Crystal record: Ta5Ru3 (Cmmm)

The starting structure is a calculated one from the Alexandria database (agm003264866).

How was it computed?
We optimised the atoms and lattice with plane-wave r2SCAN in our DFT code, keeping the symmetry. For comparison we relaxed it with the hybrid HSE06 (our DFT code) and PBEsol (our DFT code).

Computing times, on virtual CPUs of a shared AMD EPYC server
Method | k-points | One run
r2SCAN (our DFT code) | 7×7×8 | 37 s on 1 CPU
r2SCAN (VASP) | 7×7×8 | not given
PBEsol (our DFT code) | 7×7×8 | 34 s on 1 CPU
SCAN (VASP) | 7×7×8 | not given
SCAN+rVV10 (VASP) | 7×7×8 | not given
HSE06 (our DFT code) | 6×6×7 | 44 s on 6 CPUs
PBEsol+DMFT (w2dynamics) | 8×6×6 | not given
One run is the wall time to compute the 8-atom cell from scratch, at fixed geometry with those k-points, plus any analysis of its bands, orbitals and charges, which differs between methods. DMFT's k-points and times are for primitive cells, which can have fewer atoms, and one run covers its bands and all the iterations of its loop.

The resistivity is only the part that phonons cause in a perfect, ordered crystal, by the Boltzmann equation with harmonic phonons and no thermal expansion. In tests, half of 74 compounds measured 1.1 to 2 times r2SCAN's value, or 1.2 to 2.1 times PBEsol's, in part from their defects. A quarter measured more, carbides often several times as much, and a few about a third less than was computed. Spin-orbit coupling is left out, and can matter with Ta: in tests with Ta, W, Re, Ir and Pt, leaving it out put the resistivity 4 to 36% low. The mean over directions is the inverse of the mean conductivity, and is near a polycrystal's value. HSE06 tends to make a metal's bands too wide and its moments too large, so a GGA is often nearer to measurement.

What does the calculation predict?
Method | Formation energy (eV/atom) | Volume per atom (Å³) | Resistivity from phonons at 300 K (mean over directions), in μΩ cm | Bulk modulus (GPa)
r2SCAN | −0.353 | 16.15 | n/a | n/a
HSE06 | −0.470 | 16.05 | n/a | 263
PBEsol | −0.295 | 15.89 | 29.5 | 260

It has no band gap in r2SCAN, and the states at the Fermi level are mainly Ta d and Ru d. It has none in HSE06 either. Dynamical mean-field theory (PBEsol+DMFT in w2dynamics; U = 4.7 eV and J = 0.62 eV on Ru d) describes the paramagnet at 600 K. Such results depend on U and J. The paramagnet is a Fermi liquid. It has a mass enhancement of 1.1 and no large unscreened d moment.

What is known of its stability?
At 0 K, PBEsol finds no imaginary vibration in a supercell of 96 atoms.

Where are the atoms?
The crystal is orthorhombic, Cmmm (No. 65), with a = 6.383 Å, b = 8.992 Å, c = 4.501 Å. Its sites are Ru 2b (0, 1/2, 0), 4j (0, 0.255, 1/2); Ta 2a (0, 0, 0), 4e (1/4, 1/4, 0), 4h (0.251, 0, 1/2).